Relaxed structures: Sr3NSb

In Sr3NSb, a fraction x of the Sr atoms was replaced by Mg. Every composition used one cell of 10 atoms with 6 of these sites, and the atoms and the lattice relaxed.

Sr3NSb (Pm-3m), relaxed in r2SCAN (VASP):
{"group": "Pm-3m", "cell": {"a": 5.194}, "sites": [["N", "1b", 0.5, 0.5, 0.5], ["Sb", "1a", 0, 0, 0], ["Sr", "3c", 0, 0.5, 0.5]]}

Sr3NSb (Pm-3m), relaxed in LDA (Quantum ESPRESSO):
{"group": "Pm-3m", "cell": {"a": 5.071}, "sites": [["N", "1b", 0.5, 0.5, 0.5], ["Sb", "1a", 0, 0, 0], ["Sr", "3c", 0, 0.5, 0.5]]}

Sr3NSb (Pm-3m), relaxed in SCAN (VASP):
{"group": "Pm-3m", "cell": {"a": 5.188}, "sites": [["N", "1b", 0.5, 0.5, 0.5], ["Sb", "1a", 0, 0, 0], ["Sr", "3c", 0, 0.5, 0.5]]}

Sr3NSb (Pm-3m), relaxed in HSE06 (VASP):
{"group": "Pm-3m", "cell": {"a": 5.186}, "sites": [["N", "1b", 0.5, 0.5, 0.5], ["Sb", "1a", 0, 0, 0], ["Sr", "3c", 0, 0.5, 0.5]]}

Sr5MgN2Sb2 (I4/mmm), relaxed in PBEsol (VASP):
{"group": "I4/mmm", "cell": {"a": 7.344, "c": 9.355}, "sites": [["Mg", "2b", 0, 0, 0.5], ["N", "4e", 0, 0, 0.2713], ["Sb", "4c", 0, 0.5, 0], ["Sr", "2a", 0, 0, 0], ["Sr", "8f", 0.25, 0.25, 0.25]]}

Sr5MgN2Sb2 (I4/mmm), relaxed in LDA (Quantum ESPRESSO):
{"group": "I4/mmm", "cell": {"a": 7.243, "c": 9.236}, "sites": [["Mg", "2b", 0, 0, 0.5], ["N", "4e", 0, 0, 0.2714], ["Sb", "4c", 0, 0.5, 0], ["Sr", "2a", 0, 0, 0], ["Sr", "8f", 0.25, 0.25, 0.25]]}

Sr5MgN2Sb2 (I4/mmm), relaxed in HSE06 (VASP):
{"group": "I4/mmm", "cell": {"a": 7.409, "c": 9.402}, "sites": [["Mg", "2b", 0, 0, 0.5], ["N", "4e", 0, 0, 0.2726], ["Sb", "4c", 0, 0.5, 0], ["Sr", "2a", 0, 0, 0], ["Sr", "8f", 0.25, 0.25, 0.25]]}

Sr3Mg3N2Sb2 (Fmmm), unstable to distortion according to a learned potential, relaxed in PBEsol (VASP):
{"group": "Fmmm", "cell": {"a": 8.761, "b": 9.621, "c": 10.329}, "sites": [["Mg", "4b", 0, 0, 0.5], ["Mg", "8e", 0.25, 0.25, 0], ["N", "8h", 0, 0.2298, 0.5], ["Sb", "8d", 0.25, 0, 0.25], ["Sr", "4a", 0, 0, 0], ["Sr", "8c", 0, 0.25, 0.25]]}

Sr3Mg3N2Sb2 (Fmmm), unstable to distortion according to a learned potential, relaxed in LDA (Quantum ESPRESSO):
{"group": "Fmmm", "cell": {"a": 8.662, "b": 9.501, "c": 10.195}, "sites": [["Mg", "4b", 0, 0, 0.5], ["Mg", "8e", 0.25, 0.25, 0], ["N", "8h", 0, 0.23, 0.5], ["Sb", "8d", 0.25, 0, 0.25], ["Sr", "4a", 0, 0, 0], ["Sr", "8c", 0, 0.25, 0.25]]}

Sr3Mg3N2Sb2 (Fmmm), unstable to distortion according to a learned potential, relaxed in HSE06 (VASP):
{"group": "Fmmm", "cell": {"a": 8.792, "b": 9.682, "c": 10.398}, "sites": [["Mg", "4b", 0, 0, 0.5], ["Mg", "8e", 0.25, 0.25, 0], ["N", "8h", 0, 0.2291, 0.5], ["Sb", "8d", 0.25, 0, 0.25], ["Sr", "4a", 0, 0, 0], ["Sr", "8c", 0, 0.25, 0.25]]}

SrMg5N2Sb2 (I4/mmm), relaxed in PBEsol (VASP):
{"group": "I4/mmm", "cell": {"a": 6.251, "c": 9.295}, "sites": [["Mg", "2a", 0, 0, 0], ["Mg", "8f", 0.25, 0.25, 0.25], ["N", "4e", 0, 0, 0.2302], ["Sb", "4c", 0, 0.5, 0], ["Sr", "2b", 0, 0, 0.5]]}

SrMg5N2Sb2 (I4/mmm), relaxed in LDA (Quantum ESPRESSO):
{"group": "I4/mmm", "cell": {"a": 6.182, "c": 9.185}, "sites": [["Mg", "2a", 0, 0, 0], ["Mg", "8f", 0.25, 0.25, 0.25], ["N", "4e", 0, 0, 0.2303], ["Sb", "4c", 0, 0.5, 0], ["Sr", "2b", 0, 0, 0.5]]}

SrMg5N2Sb2 (I4/mmm), relaxed in SCAN (VASP):
{"group": "I4/mmm", "cell": {"a": 6.253, "c": 9.324}, "sites": [["Mg", "2a", 0, 0, 0], ["Mg", "8f", 0.25, 0.25, 0.25], ["N", "4e", 0, 0, 0.2297], ["Sb", "4c", 0, 0.5, 0], ["Sr", "2b", 0, 0, 0.5]]}

SrMg5N2Sb2 (I4/mmm), relaxed in HSE06 (VASP):
{"group": "I4/mmm", "cell": {"a": 6.261, "c": 9.312}, "sites": [["Mg", "2a", 0, 0, 0], ["Mg", "8f", 0.25, 0.25, 0.25], ["N", "4e", 0, 0, 0.23], ["Sb", "4c", 0, 0.5, 0], ["Sr", "2b", 0, 0, 0.5]]}

Mg3NSb (Pm-3m), relaxed in LDA (Quantum ESPRESSO):
{"group": "Pm-3m", "cell": {"a": 4.29}, "sites": [["Mg", "3c", 0, 0.5, 0.5], ["N", "1b", 0.5, 0.5, 0.5], ["Sb", "1a", 0, 0, 0]]}

Mg3NSb (Pm-3m), relaxed in SCAN (VASP):
{"group": "Pm-3m", "cell": {"a": 4.332}, "sites": [["Mg", "3c", 0, 0.5, 0.5], ["N", "1b", 0.5, 0.5, 0.5], ["Sb", "1a", 0, 0, 0]]}
